Relaxed structures: Zr6CuBi2

In Zr6CuBi2, every Cu atom was replaced by Fe, Pd or Au. Each began in the structure of Zr6CuBi2, and the atoms and the lattice relaxed within its symmetry.

Zr6CuBi2 (P-62m), relaxed in r2SCAN-L (VASP):
{"group": "P-62m", "cell": {"a": 7.839, "c": 3.808}, "sites": [["Bi", "2c", "1/3", "2/3", 0], ["Cu", "1b", 0, 0, 0.5], ["Zr", "3f", 0, 0.2379, 0], ["Zr", "3g", 0, 0.605, 0.5]]}

Zr6CuBi2 (P-62m), relaxed in vdW-DF-cx (SIESTA):
{"group": "P-62m", "cell": {"a": 7.795, "c": 3.77}, "sites": [["Bi", "2c", "1/3", "2/3", 0], ["Cu", "1b", 0, 0, 0.5], ["Zr", "3f", 0, 0.2377, 0], ["Zr", "3g", 0, 0.6068, 0.5]]}

Zr6PdBi2 (P-62m), relaxed in PBEsol (our DFT code):
{"group": "P-62m", "cell": {"a": 7.89, "c": 3.685}, "sites": [["Bi", "2c", "1/3", "2/3", 0], ["Pd", "1b", 0, 0, 0.5], ["Zr", "3f", 0, 0.2476, 0], ["Zr", "3g", 0, 0.6012, 0.5]]}

Zr6PdBi2 (P-62m), relaxed in r2SCAN-L (VASP):
{"group": "P-62m", "cell": {"a": 7.973, "c": 3.734}, "sites": [["Bi", "2c", "1/3", "2/3", 0], ["Pd", "1b", 0, 0, 0.5], ["Zr", "3f", 0, 0.2472, 0], ["Zr", "3g", 0, 0.6007, 0.5]]}

Zr6PdBi2 (P-62m), relaxed in HSE06 (our DFT code):
{"group": "P-62m", "cell": {"a": 7.926, "c": 3.724}, "sites": [["Bi", "2c", "1/3", "2/3", 0], ["Pd", "1b", 0, 0, 0.5], ["Zr", "3f", 0, 0.2456, 0], ["Zr", "3g", 0, 0.5998, 0.5]]}

Zr6AuBi2 (P-62m), relaxed in PBEsol (our DFT code):
{"group": "P-62m", "cell": {"a": 7.85, "c": 3.774}, "sites": [["Au", "1b", 0, 0, 0.5], ["Bi", "2c", "1/3", "2/3", 0], ["Zr", "3f", 0, 0.2511, 0], ["Zr", "3g", 0, 0.5994, 0.5]]}

Zr6AuBi2 (P-62m), relaxed in r2SCAN-L (VASP):
{"group": "P-62m", "cell": {"a": 7.932, "c": 3.824}, "sites": [["Au", "1b", 0, 0, 0.5], ["Bi", "2c", "1/3", "2/3", 0], ["Zr", "3f", 0, 0.2507, 0], ["Zr", "3g", 0, 0.5987, 0.5]]}

Zr6AuBi2 (P-62m), relaxed in HSE06 (our DFT code):
{"group": "P-62m", "cell": {"a": 7.874, "c": 3.825}, "sites": [["Au", "1b", 0, 0, 0.5], ["Bi", "2c", "1/3", "2/3", 0], ["Zr", "3f", 0, 0.2492, 0], ["Zr", "3g", 0, 0.5979, 0.5]]}

Zr6AuBi2 (P-62m), relaxed in vdW-DF-cx (SIESTA):
{"group": "P-62m", "cell": {"a": 7.887, "c": 3.789}, "sites": [["Au", "1b", 0, 0, 0.5], ["Bi", "2c", "1/3", "2/3", 0], ["Zr", "3f", 0, 0.2506, 0], ["Zr", "3g", 0, 0.6007, 0.5]]}
